Magnetic moments of Sr3CoTa2O9 (C2)

The starting structure is that of Ba3CoTa2O9 (P-3m1), with Ba replaced by Sr.

Method
VASP relaxed the atoms and the lattice in PBE+U, with PBE PAW potentials (O, Co, Sr_sv, Ta_pv), a 520 eV cutoff, Gaussian smearing of 0.05 eV, U = 3.32 eV on Co d and 5×5×3 k-points along the computed cell's own vectors. r2SCAN was run once at that geometry, with no U, from the same starting spins. The spins are collinear and spin–orbit coupling is left out, so no moment has an orbital part. An atom's moment is the part within a sphere round it, so the atoms' moments needn't add up to the cell's. In a test, such moments on V to Ni lay typically 0.2 to 0.4 μB from measured ordered moments.

Computing times, on virtual CPUs of a shared Intel Xeon server
Method | k-points | Work | Runs | Total CPU time
PBE+U (VASP) | 5×5×3 | 1 cell of 15 atoms, relaxed | 26 | 6.2 h
r2SCAN (VASP) | 5×5×3 | 1 cell of 15 atoms, fixed geometry | 1 | 56 min
A total includes any relaxation, mostly from another method's geometry, and further runs for band edges, spin states, other properties or references, whose cells and meshes can differ.

The relaxed crystal lies within 0.1 Å of the higher symmetry P321. In a test of crystals so near a higher symmetry, about one in twenty had stopped over 1 meV per atom short of its minimum. The PBE+U formation energy is against the pure elements, each relaxed by the same method but with no U on Co. It includes the fitted corrections of Wang et al. (2021) that the Materials Project uses: −0.687 eV for each O and −1.638 eV for each Co. In a test on known compounds, such values lay typically 0.05 eV per atom from measured enthalpies, and over 0.18 in one case of ten. It doesn't show whether the crystal is stable against other compounds.

Structure
The crystal is monoclinic (C2). Its 15-atom cell in JSON:
{"lattice_angstrom": [[5.704, 0.0, 0.0], [-2.852, 4.9506, -0.0004], [0.0, -0.0005, 7.0372]], "species": ["O", "O", "O", "O", "O", "O", "O", "O", "O", "Co", "Sr", "Sr", "Sr", "Ta", "Ta"], "fractional": [[0.1952, 0.8546, 0.3232], [0.8544, 0.1933, 0.6715], [0.1453, 0.3379, 0.3227], [0.8058, 0.6591, 0.6732], [0.6596, 0.8037, 0.3244], [0.3391, 0.1424, 0.6727], [0.5305, 0.9985, 0.9979], [0.0007, 0.528, 0.9975], [0.4712, 0.4691, 0.9984], [0.9982, 0.9985, 0.4979], [0.9995, 0.9985, 0.9979], [0.3334, 0.6685, 0.6582], [0.6634, 0.3285, 0.3377], [0.3325, 0.6648, 0.1746], [0.6662, 0.3322, 0.8213]]}

Spin moments in μB, in the same order of atoms:
PBE+U: 0.03 0.03 0.03 0.03 0.03 0.03 0.00 0.00 0.00 2.73 0.00 0.00 0.00 0.02 0.02
r2SCAN: 0.05 0.06 0.05 0.05 0.06 0.05 0.00 0.00 0.00 2.69 0.00 0.00 0.00 0.00 0.00

Results
Net spin moment of the 15-atom cell: PBE+U gives 3.00 μB, r2SCAN gives 3.00 μB
Formation energy: PBE+U gives −3.192 eV/atom
Volume: PBE+U gives 13.25 Å³ per atom

In PBE+U the state given has parallel spins, and a gap at the computed k-points. Its spins started with sizes of 4 μB on Co. The crystal was relaxed from a start with parallel spins. No other order was tried, so the true one is left open. While the symmetry was kept, the lowest of these states had partly filled d levels and no gap. So it was relaxed again with no symmetry, which lets the d orbitals fill otherwise. That lowered it by 60 meV per atom, and gave the structure and values here. The orders weren't compared again. Any distortions of under 0.02 Å were then averaged out. The crystal started in the space group P-3m1 and ended in C2. That change may belong to this one state at 0 K, and need not be seen in a sample.